Crystal record: SnPbC2Si12 (R3m)

This crystal was derived from SnGeSi6 (R3m; itself made from GeSi7 by substitution) by replacing Ge by C, then replacing 50% of the Sn by Pb in an ordered pattern.

PBE: plane-wave DFT (VASP), gave the structure
SevenNet-l3i5: machine-learned potential, relaxed for itself

Computing times, on virtual CPUs of a shared server
Method | k-points | One run
PBE (VASP) | 5×5×5 | 5.3 min on 1 CPU
SCAN (VASP) | 5×5×5 | 6.2 min on 2 CPUs
SevenNet-l3i5 | n/a | under 1 s on 1 CPU
One run is the wall time to compute the 16-atom cell from scratch, at fixed geometry with those k-points, plus any analysis of its bands, orbitals and charges, which differs between methods.

The formation energy's elemental references include diamond-cubic C.

The crystal is trigonal (R3m). Its primitive cell in fractional coordinates:
a, b, c = 7.539, 7.539, 7.627 Å; α, β, γ = 60.38°, 119.62°, 120°
Si 0.3908 0.6092 0.6148
Si 0.8915 0.1085 0.1186
Si 0.4781 0.9917 0.4947
Si 0.9644 0.4878 0.9889
Si 0.0083 0.9917 0.4947
Si 0.5122 0.4878 0.9889
Si 0.0083 0.5219 0.4947
Si 0.5122 0.0356 0.9889
Si 0.8331 0.6092 0.6148
Si 0.3357 0.1085 0.1186
Si 0.3908 0.1669 0.6148
Si 0.8915 0.6643 0.1186
C 0.0078 0.9922 0.0233
C 0.5082 0.4918 0.5247
Pb 0.3814 0.6186 0.1441
Sn 0.8856 0.1144 0.6568

At 0 K, SevenNet-l3i5 finds a vibration that is very soft or unstable. In PBE it is unstable against its elements.

Property | Method and value
Formation energy (eV/atom) | PBE gives 0.339, SevenNet-l3i5 gives 0.285
Volume per atom (Å³) | PBE gives 19.27, SevenNet-l3i5 gives 19.47

It has no band gap in PBE.